Relaxed structures: NaCuH2O2

In NaCuH2O2, every Na atom was replaced by Ag, In or Hg. Each began in the structure of NaCuH2O2, and the atoms and the lattice relaxed within its symmetry.

NaCuH2O2 (P-4m2), unstable to distortion according to a learned potential, relaxed in PBE (VASP):
{"group": "P-4m2", "cell": {"a": 4.314, "c": 3.318}, "sites": [["Cu", "1c", 0.5, 0.5, 0.5], ["H", "2g", 0, 0.5, 0.0214], ["Na", "1d", 0, 0, 0.5], ["O", "2g", 0, 0.5, 0.3164]]}

InCuH2O2 (P-4m2), held on the lattice of NaCuH2O2, relaxed in PBE (VASP):
{"group": "P-4m2", "cell": {"a": 4.314, "c": 3.317}, "sites": [["Cu", "1c", 0.5, 0.5, 0.5], ["H", "2g", 0, 0.5, 0.0092], ["In", "1d", 0, 0, 0.5], ["O", "2g", 0, 0.5, 0.3067]]}
